Relaxed structures: TaMoS2Te2

Sheets with different numbers of (100) layers were taken from layered TaMoS2Te2, stacked as in the bulk. Indices refer to the conventional cell of the ordered crystal (Cm). Each sheet stands free in vacuum, and its atoms and in-plane lattice relaxed.

A sheet of TaMoS2Te2 (Cm), 1 layer, relaxed in PBE+D3(BJ) (VASP):
6
Lattice="5.9347 0 0 0 3.42 0 0 0 16.4438" pbc="T T F"
S 1.006 1.71 6.531
S 4.02 0 6.569
Ta 1.997 0 7.935
Mo 4.989 1.71 7.998
Te 4.008 0 9.885
Te 1.005 1.71 9.923

A sheet of TaMoS2Te2 (Cm), 2 layers, relaxed in PBE+D3(BJ) (VASP):
12
Lattice="5.9298 0 0 0 3.3251 0 0 0 23.2979" pbc="T T F"
S 4.001 0 6.536
S 1 1.663 6.497
Ta 2.002 0 7.934
Mo 4.977 1.663 7.977
Te 4.001 0 9.901
Te 0.974 1.663 9.939
Te 2.056 0 12.998
S 4.941 1.663 13.324
Mo 4.093 0 14.891
Ta 0.85 1.663 14.896
S 4.935 1.663 16.448
Te 2.067 0 16.828
